AlGa3O4F4 (P3m1)

AlGa3O4F4 was modelled from GaSF (P3m1) by replacing 25% of the Ga by Al in an ordered pattern, then replacing S by O.

rVV10: plane-wave DFT (our DFT code), gave the structure
HSE06+D3(BJ): hybrid DFT (our DFT code), relaxed for itself
r2SCAN+D3(BJ): meta-GGA DFT (our DFT code), relaxed for itself

Computing times, on virtual CPUs of a shared AMD EPYC server
Method | k-points | One run
rVV10 (our DFT code) | 6×5×5 | 38 s on 1 CPU
r2SCAN+D3(BJ) (our DFT code) | 6×5×5 | 19 s on 1 CPU
DD-RSH-CAM (VASP) | 4×3×3 | not given
HSE06+D3(BJ) (our DFT code) | 4×3×3 | 56 s on 1 CPU
One run is the wall time to compute the 12-atom cell from scratch, at fixed geometry with those k-points, plus any analysis of its bands, orbitals and charges, which differs between methods. One run of DD-RSH-CAM (VASP) leaves out the run for its permittivity. Semilocal runs correct the energies, forces and stresses of HSE06+D3(BJ) (our DFT code) for a coarse k-mesh, and a single run's time leaves them out.

The relaxed crystal lies within 0.1 Å of the higher symmetry P-6m2. In a test of crystals so near a higher symmetry, about one in twenty had stopped over 1 meV per atom short of its minimum. HSE06+D3(BJ) (our DFT code): In tests on layered crystals, this functional made a layer's own lattice about 1% too small, and put the layers about 3% too close. The HSE06+D3(BJ) k-mesh is coarse, which can put its gap about 0.05 eV off. The geometry comes from the rVV10 functional, which tends to make lattice constants too large, by up to about 3%.

The crystal is trigonal (P3m1). Its primitive cell in extended XYZ format, in Å:
12
Lattice="0 0 -3.8933 -3.2396 -5.6111 0 -6.4792 0 0" pbc="T T T"
F 0 0 -1.5
F -3.24 -0.041 -1.504
F -1.655 -2.785 -1.504
F -4.824 -2.785 -1.504
O -3.24 -3.801 -3.449
O -6.479 -3.741 -3.45
O -1.567 -0.905 -3.449
O -4.912 -0.905 -3.449
Al 0 0 -3.414
Ga -3.24 -0.012 -3.452
Ga -1.63 -2.8 -3.452
Ga -4.849 -2.8 -3.452

At 0 K, rVV10 finds no imaginary vibration at the zone centre.

Band gap (eV): rVV10 gives 2.16, HSE06+D3(BJ) gives 4.81, r2SCAN+D3(BJ) gives 3.43
Formation energy (eV/atom): rVV10 gives −2.494, HSE06+D3(BJ) gives −2.530, r2SCAN+D3(BJ) gives −2.648
Volume per atom (Å³): rVV10 gives 11.80, HSE06+D3(BJ) gives 11.20, r2SCAN+D3(BJ) gives 11.23
Mean static permittivity: r2SCAN+D3(BJ) gives 9.5

In rVV10 the gap is indirect; the valence edge is mainly O p and F p; the conduction edge is mainly Ga s and O s. The hybrid DD-RSH-CAM in the program VASP disagrees on the band gap, giving 7.21 eV.